Relaxed structures: KYSn2O6

The crystal structure of KYSn2O6 was changed from Amm2 to Cm or Fm-3m. The composition was held, and the atoms and the lattice relaxed within each structure's symmetry.

KYSn2O6 (Amm2), started as Amm2, unstable to distortion according to a learned potential, relaxed in PBEsol (GPAW):
{"group": "Amm2", "cell": {"a": 8.089, "b": 5.653, "c": 5.76}, "sites": [["K", "2b", 0.5, 0, 0.0016], ["O", "2a", 0, 0, 0.5385], ["O", "2b", 0.5, 0, 0.5042], ["O", "8f", 0.2119, 0.2408, 0.7679], ["Sn", "4c", 0.2521, 0, 0.503], ["Y", "2a", 0, 0, 0.9358]]}

KYSn2O6 (Amm2), started as Amm2, unstable to distortion according to a learned potential, relaxed in SCAN (VASP):
{"group": "Amm2", "cell": {"a": 8.083, "b": 5.661, "c": 5.751}, "sites": [["K", "2b", 0.5, 0, 0.003], ["O", "2a", 0, 0, 0.5368], ["O", "2b", 0.5, 0, 0.5051], ["O", "8f", 0.2137, 0.2422, 0.7666], ["Sn", "4c", 0.2522, 0, 0.5033], ["Y", "2a", 0, 0, 0.9399]]}

KYSn2O6 (Fm-3m), unstable to distortion according to a learned potential, relaxed in PBEsol (GPAW):
{"group": "Fm-3m", "cell": {"a": 8.032}, "sites": [["K", "4a", 0, 0, 0], ["O", "24d", 0, 0.25, 0.25], ["Sn", "8c", 0.25, 0.25, 0.25], ["Y", "4b", 0, 0, 0.5]]}

KYSn2O6 (Fm-3m), unstable to distortion according to a learned potential, relaxed in SCAN (VASP):
{"group": "Fm-3m", "cell": {"a": 8.041}, "sites": [["K", "4a", 0, 0, 0], ["O", "24d", 0, 0.25, 0.25], ["Sn", "8c", 0.25, 0.25, 0.25], ["Y", "4b", 0, 0, 0.5]]}
